Tetragonal HoAgS2 from first principles

HoAgS2 was derived from HoAgSe2 (I41md) by replacing Se by S.

Structure relaxed by PBEsol in a DFT program. Also run on that structure: r2SCAN. Relaxed separately: the machine-learned potential MACE-MPA-0.

Computing times, on virtual CPUs of a shared Intel Xeon (Granite Rapids) server
Method | k-points | One run
PBEsol | 7×7×7 | 1.7 min on 4 CPUs
r2SCAN | 7×7×7 | 3.3 min on 2 CPUs
MACE-MPA-0 | n/a | under 1 s on 1 CPU
One run is the wall time to compute the 8-atom cell from scratch, at fixed geometry with those k-points, plus any analysis of its bands, orbitals and charges, which differs between methods.

A machine-learned potential finds that this structure, once disturbed, distorts and gains at least 28 meV per atom. The density of states is a broadened average over interpolated bands, and can be 20% or more from the value at the Fermi level itself. The orbitals' densities at the program's own Fermi level add up to more than the PBEsol density of states. Two such values in three are over 10% too low, and some by half. The formation energy's elemental references include the S8 molecule. PBEsol: Without U the 4f levels lie too near the Fermi level. r2SCAN: Without U the 4f levels lie too near the Fermi level. The spins were started parallel, and another order may lie lower.

The crystal is tetragonal (I41/amd). Its primitive cell in fractional coordinates:
a, b, c = 5.347, 5.347, 6.863 Å; α, β, γ = 112.93°, 112.93°, 90°
S 0.7514 0.2514 0.5028
S 0.0014 0.0014 0.0028
S 0.2286 0.7286 0.4572
S 0.4786 0.4786 0.9572
Ag 0.49 0.99 0.98
Ag 0.74 0.74 0.48
Ho 0.99 0.49 0.98
Ho 0.24 0.24 0.48

At 0 K, MACE-MPA-0 finds a vibration that is very soft or unstable.

Method | Formation energy (eV/atom) | Spin moment per atom (μB) | Volume per atom (Å³) | Density of states at E_F (states/eV per atom)
PBEsol | −1.314 | 0.96 | 20.47 | 0.64
MACE-MPA-0 | −1.314 | n/a | 22.09 | n/a
r2SCAN | n/a | 1.00 | n/a | 0.29

It has no band gap in PBEsol, and the states at the Fermi level are mainly Ho f.